Cubic KSrMgIn from first principles

This crystal was modelled from BaSrMgIn (F-43m) by replacing Ba by K.

Structure relaxed by r2SCAN in our DFT code. Relaxed separately: PBEsol (our DFT code).

Computing times, on virtual CPUs of a shared AMD EPYC server
Method | k-points | One run
r2SCAN (our DFT code) | 8×8×8 | 35 s on 1 CPU
PBEsol (our DFT code) | 8×8×8 | 21 s on 1 CPU
r2SCAN+rVV10 (VASP) | 8×8×8 | not given
HSE06 (our DFT code) | 7×7×7 | 50 s on 4 CPUs
One run is the wall time to compute the 4-atom cell from scratch, at fixed geometry with those k-points, plus any analysis of its bands, orbitals and charges, which differs between methods.

A machine-learned potential finds that this structure, once disturbed, distorts and gains at least 54 meV per atom. The plasma energy is the unscreened one, from the bands' slopes on the Fermi surface, which was sampled on a fine grid of its own, and not on the k-mesh. It is not the plasmon's energy, which is shifted by transitions between bands. Among metals that have been measured, Drude fits to optical data mostly come within 10% of such values for simple and noble metals. They are up to about 40% lower for transition metals and their compounds, and lower still for strongly correlated ones. The product ρλ of resistivity and mean free path follows from the Fermi surface alone, which was sampled on a fine grid of its own, and not on the k-mesh. It assumes one mean free path λ for all electrons, and gives neither ρ nor λ by itself. The smaller it is, the less resistivity a thin film's or wire's surfaces add. As a guide to real films it is rough: among metals that have been measured, fits to resistivity against thickness match it for some, and are larger for most, at times tenfold.

The crystal is cubic (F-43m). Its primitive cell in POSCAR format:
KSrMgIn
1.0
0 4.1708 4.1708
4.1708 0 4.1708
4.1708 4.1708 0
Mg Sr In K
1 1 1 1
Direct
0.75 0.75 0.75
0.5 0.5 0.5
0.25 0.25 0.25
0 0 0

At 0 K, PBEsol finds no imaginary vibration at the zone centre, though the machine-learned potential PET-OMat-S finds almost no stiffness against one strain.

Method | Formation energy (eV/atom) | Volume per atom (Å³) | Drude plasma energy (mean over directions), in eV | Resistivity times mean free path, ρλ (mean over directions), in 10⁻¹⁶ Ω m²
r2SCAN | −0.030 | 36.28 | 4.25 | 15.7
PBEsol | 0.001 | 34.64 | 3.92 | 16.2

It has no band gap in r2SCAN, and the states at the Fermi level are mainly In p. It has none in HSE06 either.